Relaxed structures: Ni2GeSi

Films of Ni2GeSi with (110) faces were cut to different thicknesses. Each has the bulk's composition, and bare surfaces. Indices refer to the conventional cell of the ordered crystal (Pmm2). On the tetragonal axes of the simpler crystal in which Si and Ge aren't told apart, (110) is of the type {110}. The in-plane lattice was held at the bulk's, and all atoms relaxed.

The (110) surface of Ni2GeSi (Pmm2), 4.5 Å film, relaxed in PBEsol (VASP):
8
Lattice="4.5067 0 0 0 4.7512 0 0 0 15.2534" pbc="T T F"
Ge 2.145 0.76 6.323
Ni 2.145 3.145 6.5
Si 4.398 3.974 6.616
Ni 4.398 1.623 6.679
Ni 2.145 1.623 8.574
Si 2.145 3.974 8.638
Ni 4.398 3.145 8.753
Ge 4.398 0.76 8.931
